Relaxed structures: WAlO4

The amount of Si in WAlO4 was varied, by putting it in place of one O atom (next to 1 Al and 2 W) in cells of 24, 12 and 6 atoms. In each cell the atoms and the lattice relaxed.

WAlO4 (Cmmm), relaxed in optB88-vdW (VASP):
{"group": "Cmmm", "cell": {"a": 6.381, "b": 6.676, "c": 2.848}, "sites": [["Al", "2a", 0, 0, 0], ["O", "4h", 0.1986, 0, 0.5], ["O", "4i", 0, 0.2848, 0], ["W", "2c", 0, 0.5, 0.5]]}

WAlO4 (Cmmm), relaxed in MS-PBEl (VASP):
{"group": "Cmmm", "cell": {"a": 6.378, "b": 6.707, "c": 2.832}, "sites": [["Al", "2a", 0, 0, 0], ["O", "4h", 0.1991, 0, 0.5], ["O", "4i", 0, 0.2855, 0], ["W", "2c", 0, 0.5, 0.5]]}

WAlO4 (Cmmm), relaxed in WC (SIESTA):
{"group": "Cmmm", "cell": {"a": 6.361, "b": 6.644, "c": 2.832}, "sites": [["Al", "2a", 0, 0, 0], ["O", "4h", 0.1993, 0, 0.5], ["O", "4i", 0, 0.2859, 0], ["W", "2c", 0, 0.5, 0.5]]}

Si substituting for O (next to 1 Al and 2 W) in WAlO4 (Cmmm), 6.25% Si, relaxed in r2SCAN (our DFT code):
24
Lattice="6.4687 0.1048 -0.0002 -0.1154 -6.8895 0.0007 -3.1765 3.3929 -5.5179" pbc="T T T"
O -1.993 -3.761 -4.261
O -1.167 0.327 -4.269
O 1.987 -3.31 -4.133
O 1.306 -0.059 -4.138
W 0.058 -3.422 -3.976
W 3.236 0.035 -3.935
Al 3.232 -3.384 -2.756
O -0.162 -1.845 -2.832
O 3.452 -1.533 -2.816
Al 0.055 0.008 -2.768
O 0.16 -5.03 -2.707
O 3.13 1.653 -2.691
W -0.057 -3.463 -1.588
W 3.35 0.075 -1.547
O 4.482 -3.45 -1.385
O 5.279 0.188 -1.391
O 2.009 -3.065 -1.252
O 1.298 -0.263 -1.263
Al 6.302 -6.437 -0.002
O 3.08 -5.488 -0.002
O 0.073 -4.776 -0.002
Al 3.331 -3.756 -0.002
O 0.099 -2.053 -0.003
Si 1.753 -1.603 -0.005

Si substituting for O (next to 1 Al and 2 W) in WAlO4 (Cmmm), 6.25% Si, relaxed in PBEsol (our DFT code):
24
Lattice="6.4707 0.0982 0.0001 -0.1085 -6.883 0.0004 -3.1812 3.3927 -5.5183" pbc="T T T"
O -1.988 -3.745 -4.254
O -1.175 0.318 -4.264
O 1.986 -3.314 -4.131
O 1.311 -0.055 -4.137
W 0.058 -3.422 -3.988
W 3.241 0.033 -3.943
Al 3.236 -3.384 -2.756
O -0.157 -1.853 -2.835
O 3.451 -1.528 -2.815
Al 0.055 0.008 -2.768
O 0.161 -5.019 -2.708
O 3.133 1.638 -2.689
W -0.049 -3.458 -1.58
W 3.348 0.069 -1.536
O 4.492 -3.447 -1.386
O 5.276 0.176 -1.392
O 2.006 -3.074 -1.259
O 1.302 -0.255 -1.27
Al 6.31 -6.446 -0.002
O 3.085 -5.491 -0.002
O 0.075 -4.767 -0.003
Al 3.338 -3.753 -0.002
O 0.099 -2.043 -0.003
Si 1.767 -1.601 -0.004

Si substituting for O (next to 1 Al and 2 W) in WAlO4 (Cmmm), 6.25% Si, relaxed in HSE06 (our DFT code):
24
Lattice="6.4568 0.1019 -0.0002 -0.1123 -6.8787 0.0001 -3.1721 3.3885 -5.5092" pbc="T T T"
O -1.985 -3.753 -4.255
O -1.168 0.328 -4.266
O 1.982 -3.314 -4.126
O 1.304 -0.053 -4.13
W 0.059 -3.417 -3.963
W 3.23 0.035 -3.927
Al 3.226 -3.378 -2.751
O -0.155 -1.846 -2.827
O 3.437 -1.527 -2.811
Al 0.055 0.009 -2.764
O 0.154 -5.017 -2.703
O 3.128 1.644 -2.689
W -0.054 -3.455 -1.588
W 3.345 0.074 -1.553
O 4.476 -3.441 -1.385
O 5.268 0.177 -1.389
O 1.3 -0.266 -1.26
O 2.005 -3.057 -1.247
Al 6.293 -6.428 -0.003
O 3.083 -5.488 -0.004
O 0.068 -4.764 -0.003
Al 3.332 -3.756 -0.003
O 0.1 -2.055 -0.002
Si 1.749 -1.604 -0.003

Si substituting for O (next to 1 Al and 2 W) in WAlO4 (Cmmm), 12.5% Si, relaxed in r2SCAN (our DFT code):
12
Lattice="3.165 -3.8175 2.9009 3.165 3.8175 2.9009 -3.165 -3.8175 2.9009" pbc="T T T"
O 1.184 0.01 1.46
O 0 -2.226 2.901
O 3.165 -1.065 2.901
Al 0 -0.425 2.901
O 3.165 1.658 2.901
Al 3.165 3.489 2.901
W 0 -3.692 4.287
O 1.184 0.01 4.342
O 1.981 -3.808 4.361
W 3.165 0.125 4.416
Si 3.165 -1.72 5.802
O 1.981 -3.808 7.243

Si substituting for O (next to 1 Al and 2 W) in WAlO4 (Cmmm), 12.5% Si, relaxed in PBEsol (our DFT code):
12
Lattice="3.1658 -3.7982 2.8864 3.1658 3.7982 2.8864 -3.1658 -3.7982 2.8864" pbc="T T T"
O 1.19 0.018 1.452
O 0 -2.218 2.886
O 3.166 -1.117 2.886
Al 0 -0.418 2.886
O 3.166 1.651 2.886
Al 3.166 3.504 2.886
O 1.975 -3.78 4.339
W 0 -3.668 4.281
O 1.19 0.018 4.32
W 3.166 0.13 4.379
Si 3.166 -1.735 5.773
O 1.975 -3.78 7.207

Si substituting for O (next to 1 Al and 2 W) in WAlO4 (Cmmm), 12.5% Si, relaxed in HSE06 (our DFT code):
12
Lattice="3.1559 -3.822 2.8873 3.1559 3.822 2.8873 -3.1559 -3.822 2.8873" pbc="T T T"
O 1.173 0.024 1.467
O 0 -2.245 2.887
O 3.156 -1.056 2.887
Al 0 -0.455 2.887
O 3.156 1.654 2.887
Al 3.156 3.487 2.887
W 0 -3.706 4.263
O 1.173 0.024 4.307
O 1.982 -3.798 4.355
W 3.156 0.116 4.399
Si 3.156 -1.716 5.775
O 1.982 -3.798 7.195

Si substituting for O (next to 1 Al and 2 W) in WAlO4 (Cmmm), 25% Si, relaxed in r2SCAN (our DFT code):
6
Lattice="0 0 2.7659 3.1945 -4.0754 0 3.1945 4.0754 0" pbc="T T T"
Si 3.194 -1.776 0
O 3.194 1.869 0
Al 3.194 3.792 0
O 1.249 -0.078 1.383
O 5.14 -0.078 1.383
W 3.194 0.347 1.383

Si substituting for O (next to 1 Al and 2 W) in WAlO4 (Cmmm), 25% Si, relaxed in PBEsol (our DFT code):
6
Lattice="0 0 2.7666 3.1939 -4.0511 0 3.1939 4.0511 0" pbc="T T T"
Si 3.194 -1.778 0
O 3.194 1.851 0
Al 3.194 3.771 0
O 1.254 -0.066 1.383
O 5.134 -0.066 1.383
W 3.194 0.339 1.383

Si substituting for O (next to 1 Al and 2 W) in WAlO4 (Cmmm), 25% Si, relaxed in optB88-vdW (VASP):
6
Lattice="0 0 2.7924 3.2154 -4.0848 0 3.2154 4.0848 0" pbc="T T T"
Si 3.215 -1.787 0
O 3.215 1.877 0
Al 3.215 3.795 0
O 1.253 -0.071 1.396
O 5.178 -0.071 1.396
W 3.215 0.343 1.396

Si substituting for O (next to 1 Al and 2 W) in WAlO4 (Cmmm), 25% Si, relaxed in MS-PBEl (VASP):
6
Lattice="0 0 2.7834 3.2171 -4.075 0 3.2171 4.075 0" pbc="T T T"
Si 3.217 -1.773 0
O 3.217 1.863 0
Al 3.217 3.808 0
O 1.259 -0.081 1.392
O 5.175 -0.081 1.392
W 3.217 0.339 1.392

Si substituting for O (next to 1 Al and 2 W) in WAlO4 (Cmmm), 25% Si, relaxed in HSE06 (our DFT code):
6
Lattice="0 0 2.7542 3.1782 -4.0884 0 3.1782 4.0884 0" pbc="T T T"
Si 3.178 -1.764 0
O 3.178 1.88 0
Al 3.178 3.798 0
O 1.246 -0.095 1.377
O 5.11 -0.095 1.377
W 3.178 0.366 1.377

Si substituting for O (next to 1 Al and 2 W) in WAlO4 (Cmmm), 25% Si, relaxed in WC (SIESTA):
6
Lattice="0 0 2.7844 3.2031 -4.0424 0 3.2031 4.0424 0" pbc="T T T"
Si 3.203 -1.779 0
O 3.203 1.849 0
Al 3.203 3.77 0
O 1.26 -0.069 1.392
O 5.146 -0.069 1.392
W 3.203 0.341 1.392
